Relaxed structures: Sc6C2PSe3

One point defect at a time was put into Sc6C2PSe3: C vacancy; Sc vacancy (next to 2 C, 1 P and 3 Se); Sc interstitial. The perfect cell has 36 atoms. Its lattice was held, and the atoms relaxed.

Sc6C2PSe3 (P-1), relaxed in r2SCAN:
{"group": "P-1", "cell": {"a": 3.601, "b": 7.47, "c": 8.267, "alpha": 75.06, "beta": 77.42, "gamma": 90.0}, "sites": [["C", "2i", 0.33, 0.6619, 0.34], ["P", "1a", 0, 0, 0], ["Sc", "2i", 0.1685, 0.1264, 0.6627], ["Sc", "2i", 0.1803, 0.5571, 0.6395], ["Sc", "2i", 0.4789, 0.7476, 0.0422], ["Se", "1c", 0, 0.5, 0], ["Se", "2i", 0.3375, 0.1676, 0.3251]]}

Sc6C2PSe3 (P-1), relaxed in PBEsol:
{"group": "P-1", "cell": {"a": 3.558, "b": 7.393, "c": 8.175, "alpha": 75.07, "beta": 77.43, "gamma": 90.0}, "sites": [["C", "2i", 0.3299, 0.6619, 0.3402], ["P", "1a", 0, 0, 0], ["Sc", "2i", 0.1687, 0.1262, 0.6621], ["Sc", "2i", 0.1798, 0.5571, 0.6405], ["Sc", "2i", 0.4791, 0.7474, 0.0418], ["Se", "1c", 0, 0.5, 0], ["Se", "2i", 0.3385, 0.1676, 0.3231]]}

Sc6C2PSe3 (started in P-1), relaxed in r2SCAN+D3(BJ)-ATM:
{"group": "C2/m", "cell": {"a": 16.07, "b": 3.587, "c": 7.44, "beta": 105.31}, "sites": [["C", "4i", 0.17, 0.5, 0.3381], ["P", "2a", 0, 0, 0], ["Sc", "4i", 0.0209, 0.5, 0.2524], ["Sc", "4i", 0.1686, 0, 0.1261], ["Sc", "4i", 0.18, 0, 0.5572], ["Se", "2c", 0, 0, 0.5], ["Se", "4i", 0.1623, 0.5, 0.8324]]}

A neutral C vacancy in Sc6C2PSe3 (P-1), 36-atom cell, relaxed in r2SCAN:
35
Lattice="-1.9792 -3.6012 7.2026 -6.0896 -1.8006 -7.2087 8.0688 -5.4018 0.0061" pbc="T T T"
Se -0.983 -5.386 -5.988
C -4.021 -3.591 -4.753
Sc -1.828 -3.742 -4.06
Se 0.963 -7.201 -3.632
Se 0.966 -3.594 -3.6
Sc 3.649 -7.202 -3.272
Sc -4.305 -5.407 -3.205
C -2.081 -5.403 -2.422
Sc 0.173 -8.996 -1.825
Sc 0.172 -5.408 -1.822
Sc 0.465 -1.8 -1.717
Se 2.978 -5.411 -1.224
Se -5.092 -3.589 -1.222
Sc -2.436 -7.205 -0.92
Sc 5.592 -5.201 -0.823
Sc -2.492 -3.823 -0.789
P 0.009 -7.199 -0.009
P -0.015 -3.605 -0.008
Sc 2.452 -7.174 0.909
Sc -5.611 -5.395 0.923
Sc 2.443 -3.631 0.92
Se 5.119 -7.187 1.147
Se -2.97 -5.434 1.277
Sc -0.173 -8.987 1.794
Sc -0.153 -5.407 1.816
Sc -0.169 -1.81 1.801
C 2.077 -9.006 2.446
C 2.06 -5.405 2.43
Sc 4.274 -8.845 3.104
Sc 4.26 -5.405 3.185
Se -1.02 -3.61 3.595
Sc 1.787 -7.198 3.997
C 4.018 -7.202 4.772
Se 1.032 -5.404 6.027
P -1.984 -3.601 7.193

A neutral C vacancy in Sc6C2PSe3 (P-1), 36-atom cell, relaxed in PBEsol:
35
Lattice="-1.9571 -3.558 7.1294 -6.0216 -1.779 -7.1354 7.9787 -5.3369 0.006" pbc="T T T"
Se -0.958 -5.321 -5.925
C -3.973 -3.547 -4.705
Sc -1.802 -3.694 -4.014
Se 0.951 -7.115 -3.597
Se 0.955 -3.551 -3.566
Sc 3.609 -7.115 -3.237
Sc -4.265 -5.345 -3.168
C -2.06 -5.338 -2.4
Sc 0.175 -8.889 -1.81
Sc 0.175 -5.343 -1.806
Sc 0.451 -1.779 -1.706
Se 2.929 -5.346 -1.21
Se -5.052 -3.545 -1.208
Sc -2.413 -7.119 -0.906
Sc 5.524 -5.145 -0.816
Sc -2.471 -3.773 -0.78
P 0.011 -7.112 -0.01
P -0.015 -3.563 -0.008
Sc 2.43 -7.088 0.898
Sc -5.542 -5.33 0.908
Sc 2.423 -3.586 0.906
Se 5.077 -7.099 1.133
Se -2.922 -5.372 1.267
Sc -0.176 -8.877 1.778
Sc -0.154 -5.343 1.799
Sc -0.171 -1.789 1.785
C 2.055 -8.9 2.422
C 2.039 -5.339 2.406
Sc 4.233 -8.741 3.073
Sc 4.222 -5.34 3.151
Se -1.009 -3.566 3.556
Sc 1.759 -7.108 3.961
C 3.971 -7.116 4.721
Se 1.012 -5.34 5.969
P 6.016 -8.894 7.127

A neutral Sc vacancy (next to 2 C, 1 P and 3 Se) in Sc6C2PSe3 (P-1), 36-atom cell, relaxed in r2SCAN:
35
Lattice="-1.9792 -3.6012 7.2026 -6.0896 -1.8006 -7.2087 8.0688 -5.4018 0.0061" pbc="T T T"
Se -0.972 -5.414 -5.989
C -4.046 -3.811 -4.624
Sc -1.859 -3.578 -4.091
Se 1.005 -7.201 -3.639
Se 0.956 -3.619 -3.632
Sc 3.801 -7.23 -3.222
Sc -4.332 -5.427 -3.142
C -2.092 -1.795 -2.496
C -2.042 -5.434 -2.402
Sc 0.173 -9.018 -1.827
Sc 0.151 -5.403 -1.841
Sc 0.184 -1.783 -1.842
Se 2.943 -5.413 -1.185
Se -5.09 -3.557 -1.249
Sc -2.497 -7.188 -0.88
Sc 5.595 -5.391 -0.926
Sc -2.51 -3.637 -0.901
P 0.018 -7.21 -0.009
P 0.004 -3.592 -0.024
Sc 2.482 -7.224 0.948
Sc 2.481 -3.593 0.946
Se 5.128 -7.195 1.209
Se -2.95 -5.397 1.178
Sc -0.014 -9.028 1.813
Sc -0.211 -5.403 1.795
Sc -0.018 -1.776 1.802
C 2.069 -5.397 2.443
C 2.04 -8.789 2.585
Sc -3.848 -3.62 3.111
Sc 4.263 -5.41 3.208
Se -1.015 -3.584 3.562
Sc 1.767 -7.165 4.066
C 4.039 -7.173 4.791
Se 0.978 -5.402 6.009
P -1.98 -3.605 7.15

A neutral Sc vacancy (next to 2 C, 1 P and 3 Se) in Sc6C2PSe3 (P-1), 36-atom cell, relaxed in PBEsol:
35
Lattice="-1.9571 -3.558 7.1294 -6.0216 -1.779 -7.1354 7.9787 -5.3369 0.006" pbc="T T T"
Se -0.937 -5.351 -5.932
C -3.998 -3.759 -4.579
Sc -1.826 -3.54 -4.042
Se 0.991 -7.115 -3.601
Se 0.946 -3.575 -3.597
Sc 3.75 -7.14 -3.201
Sc -4.293 -5.364 -3.112
C -2.068 -1.775 -2.465
C -2.024 -5.366 -2.385
Sc 0.179 -8.907 -1.815
Sc 0.156 -5.337 -1.824
Sc 0.189 -1.765 -1.827
Se 2.9 -5.353 -1.171
Se -5.052 -3.523 -1.223
Sc -2.467 -7.104 -0.876
Sc 5.537 -5.33 -0.914
Sc -2.479 -3.584 -0.898
P 0.018 -7.123 -0.011
P 0.005 -3.55 -0.025
Sc 2.456 -7.137 0.939
Sc 2.457 -3.554 0.934
Se 5.094 -7.108 1.196
Se -2.927 -5.33 1.161
Sc -0.041 -8.917 1.79
Sc -0.215 -5.339 1.775
Sc -0.041 -1.757 1.78
C 2.046 -5.333 2.42
C 2.018 -8.691 2.563
Sc -3.79 -3.573 3.091
Sc 4.224 -5.344 3.176
Se -1.006 -3.541 3.522
Sc 1.736 -7.079 4.029
C 3.989 -7.09 4.741
Se 0.952 -5.321 5.968
P -1.928 -3.561 7.081

A neutral Sc interstitial in Sc6C2PSe3 (P-1), 36-atom cell, relaxed in r2SCAN:
37
Lattice="-1.9792 -3.6012 7.2026 -6.0896 -1.8006 -7.2087 8.0688 -5.4018 0.0061" pbc="T T T"
Se -0.957 -5.402 -5.996
C -4.025 -3.698 -4.76
Sc -1.767 -3.659 -4.013
Se 1.003 -7.194 -3.611
Sc 3.859 -7.17 -3.256
Sc -4.261 -5.428 -3.206
C -2.045 -5.415 -2.456
C -2.045 -1.81 -2.428
Sc 0.161 -8.977 -1.778
Sc 0.184 -5.395 -1.813
Sc 0.182 -1.827 -1.783
Se -5.099 -3.56 -1.448
Se 2.975 -5.341 -1.284
Sc -2.361 -3.608 -1.053
Sc -2.451 -7.215 -0.94
Sc 5.607 -5.368 -0.862
P -0.021 -7.175 0.017
P -0.008 -3.614 0.022
P -0.006 -0.014 0.019
Sc -5.728 -5.944 0.831
Sc 2.336 -6.688 0.854
Sc -4.636 -3.614 0.948
Sc 2.461 -3.614 0.94
Se 5.093 -7.165 1.225
Se -2.975 -5.456 1.204
Sc -0.078 -8.998 1.806
Sc -0.196 -1.846 1.844
Sc -0.199 -5.362 1.856
C 2.073 -8.977 2.529
C 2.062 -5.323 2.467
Sc 4.318 -5.353 3.227
Sc -3.647 -3.585 3.492
Se -0.982 -7.21 3.586
Se -0.967 -3.6 3.654
Sc 1.849 -7.194 3.98
C 4.047 -7.175 4.817
Se 0.997 -5.49 5.923

A neutral Sc interstitial in Sc6C2PSe3 (P-1), 36-atom cell, relaxed in PBEsol:
37
Lattice="-1.9571 -3.558 7.1294 -6.0216 -1.779 -7.1354 7.9787 -5.3369 0.006" pbc="T T T"
Se -0.928 -5.336 -5.932
C -3.98 -3.651 -4.702
Sc -1.747 -3.612 -3.971
Se 0.994 -7.106 -3.573
Sc 3.808 -7.086 -3.23
Sc -4.219 -5.363 -3.162
C -2.028 -5.35 -2.426
C -2.023 -1.787 -2.402
Sc 0.155 -8.864 -1.762
Sc 0.18 -5.332 -1.796
Sc 0.183 -1.809 -1.768
Se -5.071 -3.505 -1.424
Se 2.925 -5.274 -1.283
Sc -2.344 -3.565 -1.034
Sc -2.439 -7.128 -0.93
Sc 5.53 -5.302 -0.862
P -0.034 -7.085 0.018
P -0.007 -3.572 0.026
P -0.016 -0.016 0.014
Sc 2.313 -6.625 0.836
Sc -5.66 -5.856 0.819
Sc -4.552 -3.575 0.944
Sc 2.445 -3.571 0.929
Se 5.066 -7.069 1.211
Se -2.908 -5.403 1.197
Sc -0.083 -8.891 1.784
Sc -0.186 -5.298 1.849
Sc -0.186 -1.823 1.833
C 2.041 -5.26 2.445
C 2.048 -8.87 2.494
Sc 4.272 -5.292 3.189
Sc -3.601 -3.542 3.444
Se -0.971 -7.128 3.551
Se -0.947 -3.554 3.627
Sc 1.821 -7.105 3.929
C 3.997 -7.091 4.765
Se 0.967 -5.433 5.859

A neutral Sc interstitial in Sc6C2PSe3 (P-1), 36-atom cell, relaxed in r2SCAN+D3(BJ)-ATM:
37
Lattice="-1.9703 -3.5867 7.1741 -6.0645 -1.7934 -7.1808 8.0348 -5.3801 0.0067" pbc="T T T"
Se -0.95 -5.38 -5.972
C -4.008 -3.682 -4.74
Sc -1.759 -3.642 -3.997
Se 0.999 -7.165 -3.596
Sc 3.837 -7.141 -3.242
Sc -4.246 -5.407 -3.192
C -2.037 -5.393 -2.444
C -2.036 -1.803 -2.418
Sc 0.162 -8.941 -1.772
Sc 0.186 -5.374 -1.805
Sc 0.185 -1.819 -1.777
Se -5.084 -3.545 -1.441
Se 2.96 -5.32 -1.28
Sc -2.353 -3.594 -1.044
Sc -2.443 -7.186 -0.933
Sc 5.581 -5.348 -0.859
P -0.022 -7.146 0.016
P -0.007 -3.599 0.022
P -0.007 -0.014 0.018
Sc -5.702 -5.911 0.829
Sc 2.329 -6.669 0.85
Sc -4.613 -3.601 0.946
Sc 2.454 -3.599 0.932
Se 5.079 -7.134 1.22
Se -2.954 -5.436 1.2
Sc -0.084 -8.962 1.797
Sc -0.198 -5.342 1.849
Sc -0.197 -1.837 1.837
C 2.06 -8.942 2.519
C 2.054 -5.303 2.458
Sc 4.302 -5.334 3.213
Sc -3.63 -3.571 3.473
Se -0.977 -7.181 3.572
Se -0.96 -3.586 3.64
Sc 1.838 -7.165 3.963
C 4.03 -7.146 4.797
Se 0.99 -5.467 5.9
